Crystal record: Mn2Pd5Co (P3m1)

This crystal was modelled from Mn2Fe5Co (P3m1; itself made from MnFe3 by substitution) by replacing Fe by Pd.

How was it computed?
Structure relaxed by r2SCAN in the program VASP. Relaxed separately: PBEsol (VASP) and the machine-learned potential SevenNet-l3i5.

Computing times, on virtual CPUs of a shared Intel Xeon server
Method | k-points | One run
r2SCAN (VASP) | 17×17×3 | not given
r2SCAN (GPAW) | 17×17×3 | 32 min on 8 CPUs
PBEsol (VASP) | 17×17×3 | not given
SevenNet-l3i5 | n/a | under 1 s on 1 CPU
One run is the wall time to compute the 8-atom cell from scratch, at fixed geometry with those k-points, plus any analysis of its bands, orbitals and charges, which differs between methods.

r2SCAN tends to overstate a metal's moments. The formation energy's elemental references include antiferromagnetic fcc Mn. The density of states is a broadened average over interpolated bands, and can be 20% or more from the value at the Fermi level itself. The spins were started parallel, and another order may lie lower.

Where are the atoms?
{"space_group": "P3m1 (No. 156)", "abc_angstrom": [2.794, 2.794, 17.287], "angles": [90, 90, 120], "sites": [["Mn", "1c", 0.6667, 0.3333, 0.9915], ["Mn", "1c", 0.6667, 0.3333, 0.5023], ["Pd", "1c", 0.6667, 0.3333, 0.248], ["Pd", "1b", 0.3333, 0.6667, 0.1142], ["Pd", "1b", 0.3333, 0.6667, 0.382], ["Pd", "1c", 0.6667, 0.3333, 0.7594], ["Pd", "1b", 0.3333, 0.6667, 0.6239], ["Co", "1b", 0.3333, 0.6667, 0.8787]]}

What does the calculation predict?
Method | Formation energy (eV/atom) | Spin moment per atom (μB) | Volume per atom (Å³) | Density of states at E_F (states/eV per atom)
r2SCAN | −0.158 | 1.41 | 14.61 | 0.58
PBEsol | 0.054 | 1.28 | 13.93 | 1.15
SevenNet-l3i5 | 0.033 | n/a | 14.88 | n/a

It has no band gap in r2SCAN, and the states at the Fermi level are mainly Pd d.

What is known of its stability?
At 0 K, SevenNet-l3i5 finds almost no stiffness against one strain.